Crystal record: In4N3BrCl2 (Cm)

This crystal was derived from In4N3Cl3 (Cm; itself made from Ga2O3 by substitution) by replacing 33.3% of the Cl by Br in an ordered pattern.

VASP relaxed the cell in PBEsol, with PBE PAW potentials (N, Cl, Br, In_d), a 520 eV cutoff, Gaussian smearing of 0.02 eV. That geometry also served for the hybrid PBE0@PBE (GPAW) and SCAN (VASP). A copy was also relaxed with the machine-learned potential MACE-MPA-0.

Computing times, on virtual CPUs of a shared server
Method | k-points | One run
PBEsol (VASP) | 6×3×6 | not given
SCAN (VASP) | 6×3×6 | not given
PBE0@PBE (GPAW) | 4×2×4 | 10 min on 8 CPUs
MACE-MPA-0 | n/a | under 1 s on 1 CPU
One run is the wall time to compute the 10-atom cell from scratch, at fixed geometry with those k-points, plus any analysis of its bands, orbitals and charges, which differs between methods.

The formation energy's elemental references include the Br2 molecule.

The crystal is monoclinic (Cm). Its primitive cell in extended XYZ format, in Å:
10
Lattice="3.7913 0 0 0 -1.9773 -7.7773 -1.8957 7.2368 0.0154" pbc="T T T"
N 1.896 -0.314 -1.925
N 0 5.419 -5.453
N 1.896 3.656 -7.189
Br 0 1.358 -4.545
Cl 1.896 3.982 -3.025
Cl 0 2.361 -0.509
In 1.896 1.671 -2.291
In 0 3.42 -6.341
In 0 -1.39 -6.079
In 1.896 6.135 -1.453

Band gap (eV): PBEsol gives 0.09, PBE0@PBE gives 1.09, SCAN gives 0.27
Formation energy (eV/atom): PBEsol gives −0.144, MACE-MPA-0 gives −0.173
Volume per atom (Å³): PBEsol gives 21.33, MACE-MPA-0 gives 23.46
Bulk modulus (GPa): MACE-MPA-0 gives 27

At 0 K, MACE-MPA-0 finds it unstable, with imaginary vibration in a supercell of 20 atoms (down to 37i cm⁻¹).